Relaxed structures: PdCu4Sb

Hydrostatic pressure was applied to PdCu4Sb. The atoms and the lattice relaxed at each pressure.

PdCu4Sb (F-43m), relaxed in LDA (Quantum ESPRESSO):
{"group": "F-43m", "cell": {"a": 6.809}, "sites": [["Cu", "16e", 0.1255, 0.1255, 0.6256], ["Pd", "4a", 0, 0, 0], ["Sb", "4c", 0.25, 0.25, 0.25]]}

PdCu4Sb (F-43m), relaxed in OFR2 (VASP):
{"group": "F-43m", "cell": {"a": 6.887}, "sites": [["Cu", "16e", 0.1255, 0.1255, 0.6255], ["Pd", "4a", 0, 0, 0], ["Sb", "4c", 0.25, 0.25, 0.25]]}

PdCu4Sb (F-43m), relaxed in r2SCAN+rVV10 (VASP):
{"group": "F-43m", "cell": {"a": 6.895}, "sites": [["Cu", "16e", 0.1255, 0.1255, 0.6255], ["Pd", "4a", 0, 0, 0], ["Sb", "4c", 0.25, 0.25, 0.25]]}

PdCu4Sb (F-43m), at 4 GPa, relaxed in r2SCAN (our DFT code):
{"group": "F-43m", "cell": {"a": 6.854}, "sites": [["Cu", "16e", 0.1255, 0.1255, 0.6255], ["Pd", "4a", 0, 0, 0], ["Sb", "4c", 0.25, 0.25, 0.25]]}

PdCu4Sb (F-43m), at 4 GPa, relaxed in PBEsol (our DFT code):
{"group": "F-43m", "cell": {"a": 6.822}, "sites": [["Cu", "16e", 0.1255, 0.1255, 0.6255], ["Pd", "4a", 0, 0, 0], ["Sb", "4c", 0.25, 0.25, 0.25]]}

PdCu4Sb (F-43m), at 4 GPa, relaxed in LDA (Quantum ESPRESSO):
{"group": "F-43m", "cell": {"a": 6.757}, "sites": [["Cu", "16e", 0.1255, 0.1255, 0.6255], ["Pd", "4a", 0, 0, 0], ["Sb", "4c", 0.25, 0.25, 0.25]]}

PdCu4Sb (F-43m), at 4 GPa, relaxed in OFR2 (VASP):
{"group": "F-43m", "cell": {"a": 6.827}, "sites": [["Cu", "16e", 0.1255, 0.1255, 0.6255], ["Pd", "4a", 0, 0, 0], ["Sb", "4c", 0.25, 0.25, 0.25]]}

PdCu4Sb (F-43m), at 4 GPa, relaxed in r2SCAN+rVV10 (VASP):
{"group": "F-43m", "cell": {"a": 6.835}, "sites": [["Cu", "16e", 0.1255, 0.1255, 0.6255], ["Pd", "4a", 0, 0, 0], ["Sb", "4c", 0.25, 0.25, 0.25]]}

PdCu4Sb (F-43m), at 4 GPa, relaxed in HSE06 (our DFT code):
{"group": "F-43m", "cell": {"a": 6.899}, "sites": [["Cu", "16e", 0.1255, 0.1255, 0.6255], ["Pd", "4a", 0, 0, 0], ["Sb", "4c", 0.25, 0.25, 0.25]]}

PdCu4Sb (F-43m), at 8 GPa, relaxed in r2SCAN (our DFT code):
{"group": "F-43m", "cell": {"a": 6.8}, "sites": [["Cu", "16e", 0.1255, 0.1255, 0.6255], ["Pd", "4a", 0, 0, 0], ["Sb", "4c", 0.25, 0.25, 0.25]]}

PdCu4Sb (F-43m), at 8 GPa, relaxed in PBEsol (our DFT code):
{"group": "F-43m", "cell": {"a": 6.77}, "sites": [["Cu", "16e", 0.1255, 0.1255, 0.6255], ["Pd", "4a", 0, 0, 0], ["Sb", "4c", 0.25, 0.25, 0.25]]}

PdCu4Sb (F-43m), at 8 GPa, relaxed in LDA (Quantum ESPRESSO):
{"group": "F-43m", "cell": {"a": 6.71}, "sites": [["Cu", "16e", 0.1255, 0.1255, 0.6255], ["Pd", "4a", 0, 0, 0], ["Sb", "4c", 0.25, 0.25, 0.25]]}

PdCu4Sb (F-43m), at 8 GPa, relaxed in OFR2 (VASP):
{"group": "F-43m", "cell": {"a": 6.774}, "sites": [["Cu", "16e", 0.1255, 0.1255, 0.6255], ["Pd", "4a", 0, 0, 0], ["Sb", "4c", 0.25, 0.25, 0.25]]}

PdCu4Sb (F-43m), at 8 GPa, relaxed in r2SCAN+rVV10 (VASP):
{"group": "F-43m", "cell": {"a": 6.783}, "sites": [["Cu", "16e", 0.1255, 0.1255, 0.6255], ["Pd", "4a", 0, 0, 0], ["Sb", "4c", 0.25, 0.25, 0.25]]}

PdCu4Sb (F-43m), at 8 GPa, relaxed in HSE06 (our DFT code):
{"group": "F-43m", "cell": {"a": 6.838}, "sites": [["Cu", "16e", 0.1255, 0.1255, 0.6255], ["Pd", "4a", 0, 0, 0], ["Sb", "4c", 0.25, 0.25, 0.25]]}

PdCu4Sb (F-43m), at 12 GPa, relaxed in r2SCAN (our DFT code):
{"group": "F-43m", "cell": {"a": 6.752}, "sites": [["Cu", "16e", 0.1254, 0.1254, 0.6254], ["Pd", "4a", 0, 0, 0], ["Sb", "4c", 0.25, 0.25, 0.25]]}

PdCu4Sb (F-43m), at 12 GPa, relaxed in PBEsol (our DFT code):
{"group": "F-43m", "cell": {"a": 6.724}, "sites": [["Cu", "16e", 0.1254, 0.1254, 0.6254], ["Pd", "4a", 0, 0, 0], ["Sb", "4c", 0.25, 0.25, 0.25]]}

PdCu4Sb (F-43m), at 12 GPa, relaxed in LDA (Quantum ESPRESSO):
{"group": "F-43m", "cell": {"a": 6.668}, "sites": [["Cu", "16e", 0.1255, 0.1255, 0.6255], ["Pd", "4a", 0, 0, 0], ["Sb", "4c", 0.25, 0.25, 0.25]]}

PdCu4Sb (F-43m), at 12 GPa, relaxed in OFR2 (VASP):
{"group": "F-43m", "cell": {"a": 6.727}, "sites": [["Cu", "16e", 0.1255, 0.1255, 0.6255], ["Pd", "4a", 0, 0, 0], ["Sb", "4c", 0.25, 0.25, 0.25]]}

PdCu4Sb (F-43m), at 12 GPa, relaxed in r2SCAN+rVV10 (VASP):
{"group": "F-43m", "cell": {"a": 6.737}, "sites": [["Cu", "16e", 0.1254, 0.1254, 0.6254], ["Pd", "4a", 0, 0, 0], ["Sb", "4c", 0.25, 0.25, 0.25]]}

PdCu4Sb (F-43m), at 12 GPa, relaxed in HSE06 (our DFT code):
{"group": "F-43m", "cell": {"a": 6.785}, "sites": [["Cu", "16e", 0.1255, 0.1255, 0.6255], ["Pd", "4a", 0, 0, 0], ["Sb", "4c", 0.25, 0.25, 0.25]]}
